Crystal record: CuSb2PtO6 (R3)

CuSb2PtO6 was modelled from NiBi2PtO6 (R3) by replacing Ni by Cu, then replacing Bi by Sb.

How was it computed?
PBEsol: plane-wave DFT (VASP), gave the structure
MACE-MPA-0: machine-learned potential, relaxed for itself

Computing times, on virtual CPUs of a shared Intel Xeon server
Method | k-points | One run
PBEsol (VASP) | 7×7×7 | 3.9 min on 1 CPU
r2SCAN (VASP) | 7×7×7 | 4.5 min on 4 CPUs
r2SCAN-L (VASP) | 7×7×7 | 2.7 min on 4 CPUs
MACE-MPA-0 | n/a | under 1 s on 1 CPU
One run is the wall time to compute the 10-atom cell from scratch, at fixed geometry with those k-points, plus any analysis of its bands, orbitals and charges, which differs between methods.

A machine-learned potential finds that this structure, once disturbed, distorts and gains at least 28 meV per atom. The density of states is a broadened average over interpolated bands, and can be 20% or more from the value at the Fermi level itself.

What does the calculation predict?
Formation energy (eV/atom): PBEsol gives −0.893, MACE-MPA-0 gives −0.992
Volume per atom (Å³): PBEsol gives 12.67, MACE-MPA-0 gives 14.19
Bulk modulus (GPa): MACE-MPA-0 gives 38
Density of states at E_F (states/eV per atom): PBEsol gives 0.52

It has no band gap in PBEsol, and the states at the Fermi level are mainly O p and Cu d. The hybrid HSE06 in the program VASP has no result, as it failed a test of convergence.

What is known of its stability?
At 0 K, MACE-MPA-0 finds no imaginary vibration in a supercell of 80 atoms.

Where are the atoms?
The crystal is trigonal (R3). Its primitive cell in JSON:
{"lattice_angstrom": [[2.8018, 1.6176, 4.6597], [-2.8018, 1.6176, 4.6597], [0.0, -3.2353, 4.6597]], "species": ["O", "O", "O", "O", "O", "O", "Cu", "Pt", "Sb", "Sb"], "fractional": [[0.8517, 0.0495, 0.4368], [0.4368, 0.8517, 0.0495], [0.0495, 0.4368, 0.8517], [0.3571, 0.9064, 0.582], [0.582, 0.3571, 0.9064], [0.9064, 0.582, 0.3571], [0.2746, 0.2746, 0.2746], [0.7064, 0.7064, 0.7064], [0.0219, 0.0219, 0.0219], [0.4967, 0.4967, 0.4967]]}